Cd2TeSO8 (P-4m2)

Cd2TeSO8 was modelled from MgSO4 (F-43m) by replacing 50% of the S by Te in an ordered pattern, then replacing Mg by Cd.

How was it computed?
We optimised the atoms and lattice with plane-wave HSE06 in VASP, keeping the symmetry. For comparison we relaxed it with r2SCAN (VASP), the machine-learned potential SevenNet-l3i5 and PBEsol (VASP).

Computing times, on virtual CPUs of a shared AMD EPYC server
Method | k-points | One run
HSE06 (VASP) | 3×3×2 | 6.2 min on 8 CPUs
PBEsol (VASP) | 4×4×3 | 2.9 min on 1 CPU
r2SCAN (VASP) | 4×4×3 | 3.9 min on 4 CPUs
TASK (VASP) | 4×4×3 | 5.5 min on 1 CPU
B1WC (VASP) | 2×2×2 | 2 min on 8 CPUs
HSE06+BSE (VASP) | 5×5×3 | 42 min on 16 CPUs
SevenNet-l3i5 | n/a | under 1 s on 1 CPU
One run is the wall time to compute the 12-atom cell from scratch, at fixed geometry with those k-points, plus any analysis of its bands, orbitals and charges, which differs between methods. Semilocal runs correct the energies, forces and stresses of HSE06 (VASP) for a coarse k-mesh, and a single run's time leaves them out. The time of a method with +BSE in its name includes its semilocal bands and screening, but not the run whose gap it borrows.

A machine-learned potential finds that this structure, once disturbed, distorts and gains at least 79 meV per atom. Spin-orbit coupling is left out of the properties listed below, though the crystal holds Te. The formation energy's elemental references include the S8 molecule. The HSE06 k-mesh is coarse, which can put its gap about 0.05 eV off.

What does the calculation predict?
Method | Band gap (eV) | Formation energy (eV/atom) | Volume per atom (Å³) | Harmonic-mean electron mass (m_e)
HSE06 | 4.03 | −1.126 | 27.15 | 0.515
r2SCAN | 2.78 | −1.142 | 27.25 | 0.506
SevenNet-l3i5 | n/a | −1.000 | 28.25 | n/a
PBEsol | 2.00 | −1.052 | 27.16 | 0.463

In HSE06 the gap is direct; the valence edge is mainly O p; the conduction edge is mainly Cd s, Te s and O s. mBJ in the program VASP has no result, as it failed a test of convergence. Excitons were added by the Bethe-Salpeter equation (HSE06+BSE, in VASP), on r2SCAN bands moved rigidly to the gap of HSE06. In tests, such excitons' binding energies lay 10 to 90% above those of published calculations. The ions are held still. In a polar crystal their screening weakens the real binding, at times severalfold if it is well under 1 eV. HSE06's gap is often 1 to 3 eV too narrow in a wide-gap crystal, and about 1 eV in a thin film, which puts the excitons too low by as much, and an index up to 15% too high. In HSE06+BSE, the lowest direct exciton's binding energy is 2.20 eV and the lowest bright exciton's energy is 2.81 eV. The binding energy counts from the smallest direct gap, and that exciton is dark or weak.

Where are the atoms?
The crystal is tetragonal, P-4m2 (No. 115), with a = 6.132 Å, c = 8.665 Å. Its sites are O 4k (0.264, 1/2, 0.121), 4j (0, 0.194, 0.403); Cd 2g (0, 1/2, 0.280); Te 1b (1/2, 1/2, 0); S 1d (0, 0, 1/2). Cd has 4 O at 2.13 to 2.15 Å; Te has 4 O at 1.79 Å; S has 4 O at 1.46 Å.